Relaxed structures: Ga5AlN4P2

Biaxial strain was applied to Ga5AlN4P2 in the (001) plane. Positive strain is tensile. Indices refer to the conventional cell of the ordered crystal (Cm). The atoms and the rest of the lattice relaxed, so that the only stress is the imposed one.

Ga5AlN4P2 (Cm), -2% biaxial strain in the (001) plane, relaxed in PBE (VASP):
{"group": "Cm", "cell": {"a": 12.478, "b": 3.354, "c": 8.283, "beta": 105.86}, "sites": [["Al", "2a", 0.09, 0.5, 0.7471], ["Ga", "2a", 0.0548, 0.5, 0.1125], ["Ga", "2a", 0.2134, 0, 0.4198], ["Ga", "2a", 0.2706, 0, 0.0201], ["Ga", "2a", 0.3969, 0.5, 0.7913], ["Ga", "2a", 0.4748, 0.5, 0.416], ["N", "2a", 0.0165, 0, 0.6752], ["N", "2a", 0.0708, 0, 0.2498], ["N", "2a", 0.1727, 0.5, 0.9772], ["N", "2a", 0.4088, 0, 0.93], ["P", "2a", 0.2238, 0.5, 0.6042], ["P", "2a", 0.357, 0, 0.3066]]}

Ga5AlN4P2 (Cm), -1% biaxial strain in the (001) plane, relaxed in PBE (VASP):
{"group": "Cm", "cell": {"a": 12.605, "b": 3.388, "c": 8.226, "beta": 105.93}, "sites": [["Al", "2a", 0.09, 0.5, 0.7465], ["Ga", "2a", 0.0547, 0.5, 0.1124], ["Ga", "2a", 0.2128, 0, 0.4203], ["Ga", "2a", 0.2703, 0, 0.0195], ["Ga", "2a", 0.3977, 0.5, 0.791], ["Ga", "2a", 0.4737, 0.5, 0.4141], ["N", "2a", 0.0172, 0, 0.6754], ["N", "2a", 0.0706, 0, 0.2501], ["N", "2a", 0.1729, 0.5, 0.978], ["N", "2a", 0.409, 0, 0.9296], ["P", "2a", 0.2244, 0.5, 0.605], ["P", "2a", 0.3567, 0, 0.308]]}

Ga5AlN4P2 (Cm), +1% biaxial strain in the (001) plane, relaxed in PBE (VASP):
{"group": "Cm", "cell": {"a": 12.86, "b": 3.457, "c": 8.117, "beta": 106.14}, "sites": [["Al", "2a", 0.0902, 0.5, 0.7455], ["Ga", "2a", 0.0544, 0.5, 0.1121], ["Ga", "2a", 0.2117, 0, 0.4211], ["Ga", "2a", 0.2699, 0, 0.0188], ["Ga", "2a", 0.3991, 0.5, 0.7904], ["Ga", "2a", 0.4718, 0.5, 0.4107], ["N", "2a", 0.0186, 0, 0.6759], ["N", "2a", 0.0701, 0, 0.2505], ["N", "2a", 0.1733, 0.5, 0.9796], ["N", "2a", 0.4093, 0, 0.9284], ["P", "2a", 0.2253, 0.5, 0.6061], ["P", "2a", 0.3564, 0, 0.311]]}

Ga5AlN4P2 (Cm), +2% biaxial strain in the (001) plane, relaxed in PBE (VASP):
{"group": "Cm", "cell": {"a": 12.987, "b": 3.491, "c": 8.065, "beta": 106.27}, "sites": [["Al", "2a", 0.0904, 0.5, 0.7451], ["Ga", "2a", 0.0543, 0.5, 0.1119], ["Ga", "2a", 0.2111, 0, 0.4213], ["Ga", "2a", 0.2696, 0, 0.0186], ["Ga", "2a", 0.3997, 0.5, 0.79], ["Ga", "2a", 0.471, 0.5, 0.4092], ["N", "2a", 0.0192, 0, 0.6762], ["N", "2a", 0.0698, 0, 0.2505], ["N", "2a", 0.1734, 0.5, 0.9805], ["N", "2a", 0.4095, 0, 0.9277], ["P", "2a", 0.2257, 0.5, 0.6065], ["P", "2a", 0.3564, 0, 0.3126]]}

Ga5AlN4P2 (Cm), +2% biaxial strain in the (001) plane, other dimensions held, relaxed in PBE (VASP):
{"group": "Cm", "cell": {"a": 12.987, "b": 3.491, "c": 8.183, "beta": 106.33}, "sites": [["Al", "2a", 0.0908, 0.5, 0.7452], ["Ga", "2a", 0.0542, 0.5, 0.1119], ["Ga", "2a", 0.2111, 0, 0.4216], ["Ga", "2a", 0.27, 0, 0.0194], ["Ga", "2a", 0.3997, 0.5, 0.7903], ["Ga", "2a", 0.471, 0.5, 0.4098], ["N", "2a", 0.019, 0, 0.6759], ["N", "2a", 0.0699, 0, 0.251], ["N", "2a", 0.1731, 0.5, 0.979], ["N", "2a", 0.4095, 0, 0.9282], ["P", "2a", 0.2257, 0.5, 0.6059], ["P", "2a", 0.3559, 0, 0.3118]]}
